Relaxed structures: Fe7Ni

In Fe7Ni, one Ni atom in 4 was replaced by Cu or Au. All runs used one cell of 32 atoms, in which the atoms and the lattice relaxed.

Cu substituting for Ni in Fe7Ni (Im-3m), 1 in 4, spin-polarized, relaxed in PBE (VASP):
{"group": "Fm-3m", "cell": {"a": 11.403}, "sites": [["Cu", "4a", 0, 0, 0], ["Fe", "24d", 0, 0.25, 0.25], ["Fe", "24e", 0, 0, 0.2492], ["Fe", "32f", 0.125, 0.125, 0.375], ["Fe", "32f", 0.1254, 0.1254, 0.1254], ["Ni", "4b", 0, 0, 0.5], ["Ni", "8c", 0.25, 0.25, 0.25]]}

Au substituting for Ni in Fe7Ni (Im-3m), 1 in 4, spin-polarized, relaxed in PBE (VASP):
{"group": "Fm-3m", "cell": {"a": 11.497}, "sites": [["Au", "4a", 0, 0, 0], ["Fe", "24d", 0, 0.25, 0.25], ["Fe", "24e", 0, 0, 0.2506], ["Fe", "32f", 0.1243, 0.1243, 0.3757], ["Fe", "32f", 0.1292, 0.1292, 0.1292], ["Ni", "4b", 0, 0, 0.5], ["Ni", "8c", 0.25, 0.25, 0.25]]}
